Crystal record: Ge2HgS2Te (P-3m1)

This crystal was modelled from Pb2SnS2Te (P-3m1; itself made from PbS by substitution) by replacing Pb by Ge, then replacing Sn by Hg.

How was it computed?
Structure relaxed by r2SCAN in the program VASP. Relaxed separately: PBEsol (VASP) and the machine-learned potential MACE-MPA-0.

Computing times, on virtual CPUs of a shared AMD EPYC server
Method | k-points | One run
r2SCAN (VASP) | 11×11×4 | not given
r2SCAN (GPAW) | 11×11×4 | 2.9 min on 6 CPUs
PBEsol (VASP) | 11×11×4 | not given
SCAN (GPAW) | 11×11×4 | 4.2 min on 4 CPUs
TASK (VASP) | 11×11×4 | not given
HSE06 (VASP) | 10×10×4 | not given
MACE-MPA-0 | n/a | under 1 s on 1 CPU
One run is the wall time to compute the 6-atom cell from scratch, at fixed geometry with those k-points, plus any analysis of its bands, orbitals and charges, which differs between methods. HSE06 (VASP) takes its exact exchange from every second k-point along each axis.

A machine-learned potential finds that this structure, once disturbed, distorts and gains at least 54 meV per atom. The formation energy's elemental references include the S8 molecule. The density of states is a broadened average over interpolated bands, and can be 20% or more from the value at the Fermi level itself.

Where are the atoms?
The crystal is trigonal (P-3m1). Its primitive cell in fractional coordinates:
a, b, c = 4.006, 4.006, 9.634 Å; α, β, γ = 90°, 90°, 120°
S 0.6667 0.3333 0.1658
S 0.3333 0.6667 0.8342
Hg 0 0 0
Te 0 0 0.5
Ge 0.6667 0.3333 0.6878
Ge 0.3333 0.6667 0.3122

What does the calculation predict?
Method | Formation energy (eV/atom) | Volume per atom (Å³) | Density of states at E_F (states/eV per atom)
r2SCAN | −0.043 | 22.32 | 0.15
PBEsol | −0.118 | 21.56 | 0.20
MACE-MPA-0 | −0.081 | 22.83 | n/a

It has no band gap in r2SCAN.

What is known of its stability?
At 0 K, MACE-MPA-0 finds it unstable against strain.